Computed properties of Na2WOCl5 (I4mm)

Na2WOCl5 was built from Rb2WOCl5 (I4mm) by replacing Rb by Na.

Method
Structure relaxed by r2SCAN in our DFT code. Relaxed separately: the hybrid HSE06 (our DFT code), PBEsol (our DFT code) and the machine-learned potential MACE-MPA-0.

Computing times, on virtual CPUs of a shared Intel Xeon server
Method | k-points | One run
r2SCAN (our DFT code) | 7×7×7 | 3.7 min on 1 CPU
PBEsol (our DFT code) | 7×7×7 | 2.4 min on 1 CPU
v2-sregTM (VASP) | 7×7×7 | not given
r2SCAN (our DFT code, second run) | 7×7×7 | 3.1 min on 1 CPU
HSEsol (our DFT code) | 7×7×7 | 2.4 min on 8 CPUs
HSE06 (our DFT code) | 7×7×7 | 3 min on 8 CPUs
MACE-MPA-0 | n/a | under 1 s on 1 CPU
One run is the wall time to compute the 9-atom cell from scratch, at fixed geometry with those k-points, plus any analysis of its bands, orbitals and charges, which differs between methods.

A machine-learned potential finds that this structure, once disturbed, distorts and gains at least 72 meV per atom. HSE06 tends to make a metal's bands too wide and its moments too large, so a GGA is often nearer to measurement. The density of states is a broadened average over interpolated bands, and can be 20% or more from the value at the Fermi level itself.

Properties
Method | Formation energy (eV/atom) | Volume per atom (Å³) | Density of states at E_F (states/eV per atom) | Highest phonon at Γ (cm⁻¹)
r2SCAN | −1.582 | 25.37 | 0.40 | 979
HSE06 | −1.431 | 27.83 | 0.38 | n/a
PBEsol | −1.426 | 24.81 | 0.37 | 958
MACE-MPA-0 | n/a | 29.59 | n/a | 868

It has no band gap in r2SCAN, and the states at the Fermi level are mainly W d. It has none in HSEsol or HSE06 either.

Stability
At 0 K, r2SCAN finds it unstable, with imaginary vibration at the zone centre (down to 75i cm⁻¹).

Structure
data_Na2WOCl5
_symmetry_space_group_name_H-M 'I4mm'
_symmetry_Int_Tables_number 107
_cell_length_a 6.819
_cell_length_b 6.819
_cell_length_c 9.823
_cell_angle_alpha 90
_cell_angle_beta 90
_cell_angle_gamma 90
loop_
_atom_site_label
_atom_site_fract_x
_atom_site_fract_y
_atom_site_fract_z
O1 0 0 0.9258
Cl1 0 0 0.4945
Cl2 0.2537 0.2537 0.2273
Na1 0 0.5 0.0672
W1 0 0 0.7526